Relaxed structures: GaAlN2

Biaxial strain was applied to GaAlN2 in the (100) plane. Positive strain is tensile. Indices refer to the conventional cell of the ordered crystal (P4/mmm). On the cubic axes of the simpler crystal in which Al and Ga aren't told apart, (100) is of the type {110}. The atoms and the rest of the lattice relaxed, so that the only stress is the imposed one.

GaAlN2 (P4/mmm), relaxed in PBEsol+D3(BJ) (VASP):
{"group": "P4/mmm", "cell": {"a": 2.908, "c": 4.115}, "sites": [["Al", "1c", 0.5, 0.5, 0], ["Ga", "1b", 0, 0, 0.5], ["N", "1a", 0, 0, 0], ["N", "1d", 0.5, 0.5, 0.5]]}

GaAlN2 (P4/mmm), relaxed in rMS-RPBEl (VASP):
{"group": "P4/mmm", "cell": {"a": 2.947, "c": 4.161}, "sites": [["Al", "1c", 0.5, 0.5, 0], ["Ga", "1b", 0, 0, 0.5], ["N", "1a", 0, 0, 0], ["N", "1d", 0.5, 0.5, 0.5]]}

GaAlN2 (P4/mmm), -2% biaxial strain in the (100) plane, relaxed in r2SCAN (VASP):
{"group": "Pmmm", "cell": {"a": 2.866, "b": 2.947, "c": 4.057}, "sites": [["Al", "1f", 0.5, 0.5, 0], ["Ga", "1c", 0, 0, 0.5], ["N", "1a", 0, 0, 0], ["N", "1h", 0.5, 0.5, 0.5]]}

GaAlN2 (P4/mmm), -2% biaxial strain in the (100) plane, relaxed in PBEsol (Quantum ESPRESSO):
{"group": "Pmmm", "cell": {"a": 2.87, "b": 2.953, "c": 4.062}, "sites": [["Al", "1f", 0.5, 0.5, 0], ["Ga", "1c", 0, 0, 0.5], ["N", "1a", 0, 0, 0], ["N", "1h", 0.5, 0.5, 0.5]]}

GaAlN2 (P4/mmm), -2% biaxial strain in the (100) plane, relaxed in PBEsol+D3(BJ) (VASP):
{"group": "Pmmm", "cell": {"a": 2.849, "b": 2.932, "c": 4.032}, "sites": [["Al", "1f", 0.5, 0.5, 0], ["Ga", "1c", 0, 0, 0.5], ["N", "1a", 0, 0, 0], ["N", "1h", 0.5, 0.5, 0.5]]}

GaAlN2 (P4/mmm), -2% biaxial strain in the (100) plane, relaxed in rMS-RPBEl (VASP):
{"group": "Pmmm", "cell": {"a": 2.888, "b": 2.972, "c": 4.079}, "sites": [["Al", "1f", 0.5, 0.5, 0], ["Ga", "1c", 0, 0, 0.5], ["N", "1a", 0, 0, 0], ["N", "1h", 0.5, 0.5, 0.5]]}

GaAlN2 (P4/mmm), -1% biaxial strain in the (100) plane, relaxed in r2SCAN (VASP):
{"group": "Pmmm", "cell": {"a": 2.895, "b": 2.935, "c": 4.098}, "sites": [["Al", "1f", 0.5, 0.5, 0], ["Ga", "1c", 0, 0, 0.5], ["N", "1a", 0, 0, 0], ["N", "1h", 0.5, 0.5, 0.5]]}

GaAlN2 (P4/mmm), -1% biaxial strain in the (100) plane, relaxed in PBEsol (Quantum ESPRESSO):
{"group": "Pmmm", "cell": {"a": 2.899, "b": 2.94, "c": 4.104}, "sites": [["Al", "1f", 0.5, 0.5, 0], ["Ga", "1c", 0, 0, 0.5], ["N", "1a", 0, 0, 0], ["N", "1h", 0.5, 0.5, 0.5]]}

GaAlN2 (P4/mmm), -1% biaxial strain in the (100) plane, relaxed in PBEsol+D3(BJ) (VASP):
{"group": "Pmmm", "cell": {"a": 2.879, "b": 2.919, "c": 4.074}, "sites": [["Al", "1f", 0.5, 0.5, 0], ["Ga", "1c", 0, 0, 0.5], ["N", "1a", 0, 0, 0], ["N", "1h", 0.5, 0.5, 0.5]]}

GaAlN2 (P4/mmm), -1% biaxial strain in the (100) plane, relaxed in rMS-RPBEl (VASP):
{"group": "Pmmm", "cell": {"a": 2.918, "b": 2.961, "c": 4.12}, "sites": [["Al", "1f", 0.5, 0.5, 0], ["Ga", "1c", 0, 0, 0.5], ["N", "1a", 0, 0, 0], ["N", "1h", 0.5, 0.5, 0.5]]}

GaAlN2 (P4/mmm), +1% biaxial strain in the (100) plane, relaxed in r2SCAN (VASP):
{"group": "Pmmm", "cell": {"a": 2.914, "b": 2.953, "c": 4.181}, "sites": [["Al", "1f", 0.5, 0.5, 0], ["Ga", "1c", 0, 0, 0.5], ["N", "1a", 0, 0, 0], ["N", "1h", 0.5, 0.5, 0.5]]}

GaAlN2 (P4/mmm), +1% biaxial strain in the (100) plane, relaxed in PBEsol (Quantum ESPRESSO):
{"group": "Pmmm", "cell": {"a": 2.918, "b": 2.958, "c": 4.186}, "sites": [["Al", "1f", 0.5, 0.5, 0], ["Ga", "1c", 0, 0, 0.5], ["N", "1a", 0, 0, 0], ["N", "1h", 0.5, 0.5, 0.5]]}

GaAlN2 (P4/mmm), +1% biaxial strain in the (100) plane, relaxed in PBEsol+D3(BJ) (VASP):
{"group": "Pmmm", "cell": {"a": 2.897, "b": 2.937, "c": 4.156}, "sites": [["Al", "1f", 0.5, 0.5, 0], ["Ga", "1c", 0, 0, 0.5], ["N", "1a", 0, 0, 0], ["N", "1h", 0.5, 0.5, 0.5]]}

GaAlN2 (P4/mmm), +1% biaxial strain in the (100) plane, relaxed in rMS-RPBEl (VASP):
{"group": "Pmmm", "cell": {"a": 2.936, "b": 2.977, "c": 4.203}, "sites": [["Al", "1f", 0.5, 0.5, 0], ["Ga", "1c", 0, 0, 0.5], ["N", "1a", 0, 0, 0], ["N", "1h", 0.5, 0.5, 0.5]]}

GaAlN2 (P4/mmm), +2% biaxial strain in the (100) plane, relaxed in r2SCAN (VASP):
{"group": "Pmmm", "cell": {"a": 2.906, "b": 2.983, "c": 4.223}, "sites": [["Al", "1f", 0.5, 0.5, 0], ["Ga", "1c", 0, 0, 0.5], ["N", "1a", 0, 0, 0], ["N", "1h", 0.5, 0.5, 0.5]]}

GaAlN2 (P4/mmm), +2% biaxial strain in the (100) plane, relaxed in PBEsol (Quantum ESPRESSO):
{"group": "Pmmm", "cell": {"a": 2.909, "b": 2.987, "c": 4.228}, "sites": [["Al", "1f", 0.5, 0.5, 0], ["Ga", "1c", 0, 0, 0.5], ["N", "1a", 0, 0, 0], ["N", "1h", 0.5, 0.5, 0.5]]}

GaAlN2 (P4/mmm), +2% biaxial strain in the (100) plane, relaxed in PBEsol+D3(BJ) (VASP):
{"group": "Pmmm", "cell": {"a": 2.888, "b": 2.966, "c": 4.197}, "sites": [["Al", "1f", 0.5, 0.5, 0], ["Ga", "1c", 0, 0, 0.5], ["N", "1a", 0, 0, 0], ["N", "1h", 0.5, 0.5, 0.5]]}

GaAlN2 (P4/mmm), +2% biaxial strain in the (100) plane, relaxed in rMS-RPBEl (VASP):
{"group": "Pmmm", "cell": {"a": 2.928, "b": 3.006, "c": 4.245}, "sites": [["Al", "1f", 0.5, 0.5, 0], ["Ga", "1c", 0, 0, 0.5], ["N", "1a", 0, 0, 0], ["N", "1h", 0.5, 0.5, 0.5]]}

GaAlN2 (P4/mmm), +2% biaxial strain in the (100) plane, other dimensions held, relaxed in r2SCAN (VASP):
{"group": "Pmmm", "cell": {"a": 2.924, "b": 2.983, "c": 4.223}, "sites": [["Al", "1f", 0.5, 0.5, 0], ["Ga", "1c", 0, 0, 0.5], ["N", "1a", 0, 0, 0], ["N", "1h", 0.5, 0.5, 0.5]]}

GaAlN2 (P4/mmm), +2% biaxial strain in the (100) plane, other dimensions held, relaxed in PBEsol (Quantum ESPRESSO):
{"group": "Pmmm", "cell": {"a": 2.928, "b": 2.987, "c": 4.228}, "sites": [["Al", "1f", 0.5, 0.5, 0], ["Ga", "1c", 0, 0, 0.5], ["N", "1a", 0, 0, 0], ["N", "1h", 0.5, 0.5, 0.5]]}

GaAlN2 (P4/mmm), +2% biaxial strain in the (100) plane, other dimensions held, relaxed in PBEsol+D3(BJ) (VASP):
{"group": "Pmmm", "cell": {"a": 2.908, "b": 2.966, "c": 4.197}, "sites": [["Al", "1f", 0.5, 0.5, 0], ["Ga", "1c", 0, 0, 0.5], ["N", "1a", 0, 0, 0], ["N", "1h", 0.5, 0.5, 0.5]]}

GaAlN2 (P4/mmm), +2% biaxial strain in the (100) plane, other dimensions held, relaxed in rMS-RPBEl (VASP):
{"group": "Pmmm", "cell": {"a": 2.947, "b": 3.006, "c": 4.245}, "sites": [["Al", "1f", 0.5, 0.5, 0], ["Ga", "1c", 0, 0, 0.5], ["N", "1a", 0, 0, 0], ["N", "1h", 0.5, 0.5, 0.5]]}
